Orthorhombic Gd3CoGe2 from first principles

The starting structure is that of Ce3CoGe2 (Pnma), with Ce replaced by Gd.

Method
VASP relaxed the atoms and the lattice in PBE+U, with PBE PAW potentials (Co, Ge_d, Gd), a 520 eV cutoff, Gaussian smearing of 0.1 eV, U = 6 eV on Gd f and 2×6×3 k-points along the computed cell's own vectors. The spins are collinear and spin–orbit coupling is left out, so no moment has an orbital part. An atom's moment is the part within a sphere round it, so the atoms' moments needn't add up to the cell's. In a test, such moments on V to Ni lay typically 0.2 to 0.4 μB from measured ordered moments.

Computing times, on virtual CPUs of a shared Intel Xeon server
Method | k-points | Work | Runs | Total CPU time
PBE+U (VASP) | 2×6×3 | 1 cell of 24 atoms, relaxed | 4 | 57 h
A total includes any relaxation, mostly from another method's geometry, and further runs for band edges, spin states, other properties or references, whose cells and meshes can differ.

The PBE+U formation energy is against the pure elements, each relaxed by the same method, and has no fitted corrections. In a test on known compounds, such values lay typically 0.05 eV per atom from measured enthalpies, and over 0.18 in one case of ten. It doesn't show whether the crystal is stable against other compounds.

Structure
The crystal is orthorhombic (Pnma). Its 24-atom cell in JSON:
{"lattice_angstrom": [[11.6947, 0.0, 0.0], [0.0, 4.1707, 0.0], [0.0, 0.0, 11.4163]], "species": ["Co", "Co", "Co", "Co", "Ge", "Ge", "Ge", "Ge", "Ge", "Ge", "Ge", "Ge", "Gd", "Gd", "Gd", "Gd", "Gd", "Gd", "Gd", "Gd", "Gd", "Gd", "Gd", "Gd"], "fractional": [[0.1305, 0.25, 0.1318], [0.8695, 0.75, 0.8682], [0.3695, 0.75, 0.6318], [0.6305, 0.25, 0.3682], [0.4797, 0.25, 0.686], [0.5203, 0.75, 0.314], [0.0203, 0.75, 0.186], [0.9797, 0.25, 0.814], [0.3053, 0.25, 0.0055], [0.6947, 0.75, 0.9945], [0.1947, 0.75, 0.5055], [0.8053, 0.25, 0.4945], [0.0563, 0.25, 0.371], [0.9437, 0.75, 0.629], [0.4437, 0.75, 0.871], [0.5563, 0.25, 0.129], [0.2213, 0.25, 0.7005], [0.7787, 0.75, 0.2995], [0.2787, 0.75, 0.2005], [0.7213, 0.25, 0.7995], [0.3818, 0.25, 0.4444], [0.6182, 0.75, 0.5556], [0.1182, 0.75, 0.9444], [0.8818, 0.25, 0.0556]]}

Spin moments in μB, in the same order of atoms:
PBE+U: −0.78 −0.78 −0.78 −0.78 −0.08 −0.08 −0.08 −0.08 −0.07 −0.07 −0.07 −0.07 6.97 6.97 6.97 6.97 6.99 6.99 6.99 6.99 6.98 6.98 6.98 6.98

Results
Net spin moment of the 24-atom cell: PBE+U gives 85.43 μB
Formation energy: PBE+U gives −0.679 eV/atom
Volume: PBE+U gives 23.20 Å³ per atom

In PBE+U the state given has antiparallel spins that don't cancel, and no gap or one of under 0.1 eV. Its spins started with sizes of 2.5 μB on Co and 7 μB on Gd. The crystal was first relaxed from a start with the spin of Gd opposed to those of the 3d metals, and one other pattern of signs was then tried at that geometry. That ended with much the same moments as the first. An order that wasn't tried may lie lower. The relaxation kept the symmetry of the atoms and their starting spins. Any distortions of under 0.02 Å were then averaged out.